Relaxed structures: Cr6O

In Cr6O, every O atom was replaced by N or S. Each began in the structure of Cr6O, and the atoms and the lattice relaxed within its symmetry.

Cr6O (P-31m), relaxed in GAM (VASP):
{"group": "P-31m", "cell": {"a": 4.569, "c": 4.252}, "sites": [["Cr", "6k", 0, 0.3525, 0.2542], ["O", "1a", 0, 0, 0]]}

Cr6O (P-31m), relaxed in BLYP (VASP):
{"group": "P-31m", "cell": {"a": 4.647, "c": 4.263}, "sites": [["Cr", "6k", 0, 0.3575, 0.2515], ["O", "1a", 0, 0, 0]]}

Cr6O (P-31m), relaxed in r2SCAN+rVV10 (our DFT code):
{"group": "P-31m", "cell": {"a": 4.535, "c": 4.195}, "sites": [["Cr", "6k", 0, 0.3554, 0.2511], ["O", "1a", 0, 0, 0]]}

Cr6O (P-31m), relaxed in LDA (SIESTA):
{"group": "P-31m", "cell": {"a": 4.485, "c": 4.149}, "sites": [["Cr", "6k", 0, 0.3548, 0.2523], ["O", "1a", 0, 0, 0]]}

Cr6N (P-31m), unstable to distortion according to a learned potential, relaxed in r2SCAN (our DFT code):
{"group": "P-31m", "cell": {"a": 4.502, "c": 4.261}, "sites": [["Cr", "6k", 0, 0.3493, 0.2526], ["N", "1a", 0, 0, 0]]}

Cr6N (P-31m), unstable to distortion according to a learned potential, relaxed in BLYP (VASP):
{"group": "P-31m", "cell": {"a": 4.592, "c": 4.324}, "sites": [["Cr", "6k", 0, 0.3491, 0.2537], ["N", "1a", 0, 0, 0]]}

Cr6N (P-31m), unstable to distortion according to a learned potential, relaxed in r2SCAN+rVV10 (our DFT code):
{"group": "P-31m", "cell": {"a": 4.493, "c": 4.25}, "sites": [["Cr", "6k", 0, 0.3495, 0.2528], ["N", "1a", 0, 0, 0]]}

Cr6N (P-31m), unstable to distortion according to a learned potential, relaxed in HSE06 (our DFT code):
{"group": "P-31m", "cell": {"a": 4.496, "c": 4.169}, "sites": [["Cr", "6k", 0, 0.3567, 0.244], ["N", "1a", 0, 0, 0]]}

Cr6S (P-31m), unstable to distortion according to a learned potential, relaxed in PBEsol (our DFT code):
{"group": "P-31m", "cell": {"a": 4.623, "c": 4.518}, "sites": [["Cr", "6k", 0, 0.3681, 0.2832], ["S", "1a", 0, 0, 0]]}

Cr6S (P-31m), unstable to distortion according to a learned potential, relaxed in GAM (VASP):
{"group": "P-31m", "cell": {"a": 4.697, "c": 4.441}, "sites": [["Cr", "6k", 0, 0.3668, 0.2718], ["S", "1a", 0, 0, 0]]}

Cr6S (P-31m), unstable to distortion according to a learned potential, relaxed in BLYP (VASP):
{"group": "P-31m", "cell": {"a": 4.705, "c": 4.753}, "sites": [["Cr", "6k", 0, 0.3665, 0.2923], ["S", "1a", 0, 0, 0]]}

Cr6S (P-31m), unstable to distortion according to a learned potential, relaxed in r2SCAN+rVV10 (our DFT code):
{"group": "P-31m", "cell": {"a": 4.627, "c": 4.554}, "sites": [["Cr", "6k", 0, 0.3678, 0.2844], ["S", "1a", 0, 0, 0]]}

Cr6S (P-31m), unstable to distortion according to a learned potential, relaxed in HSE06 (our DFT code):
{"group": "P-31m", "cell": {"a": 4.618, "c": 4.471}, "sites": [["Cr", "6k", 0, 0.3773, 0.2763], ["S", "1a", 0, 0, 0]]}

Cr6S (P-31m), unstable to distortion according to a learned potential, relaxed in LDA (SIESTA):
{"group": "P-31m", "cell": {"a": 4.59, "c": 4.479}, "sites": [["Cr", "6k", 0, 0.37, 0.2835], ["S", "1a", 0, 0, 0]]}

Cr6N (P-31m), held on the lattice of Cr6O, relaxed in r2SCAN (our DFT code):
{"group": "P-31m", "cell": {"a": 4.547, "c": 4.203}, "sites": [["Cr", "6k", 0, 0.3501, 0.2509], ["N", "1a", 0, 0, 0]]}

Cr6N (P-31m), held on the lattice of Cr6O, relaxed in PBEsol (our DFT code):
{"group": "P-31m", "cell": {"a": 4.52, "c": 4.19}, "sites": [["Cr", "6k", 0, 0.3473, 0.2532], ["N", "1a", 0, 0, 0]]}

Cr6N (P-31m), held on the lattice of Cr6O, relaxed in BLYP (VASP):
{"group": "P-31m", "cell": {"a": 4.643, "c": 4.269}, "sites": [["Cr", "6k", 0, 0.3497, 0.2519], ["N", "1a", 0, 0, 0]]}

Cr6N (P-31m), held on the lattice of Cr6O, relaxed in r2SCAN+rVV10 (our DFT code):
{"group": "P-31m", "cell": {"a": 4.535, "c": 4.195}, "sites": [["Cr", "6k", 0, 0.35, 0.2514], ["N", "1a", 0, 0, 0]]}

Cr6N (P-31m), held on the lattice of Cr6O, relaxed in HSE06 (our DFT code):
{"group": "P-31m", "cell": {"a": 4.558, "c": 4.097}, "sites": [["Cr", "6k", 0, 0.3567, 0.2405], ["N", "1a", 0, 0, 0]]}
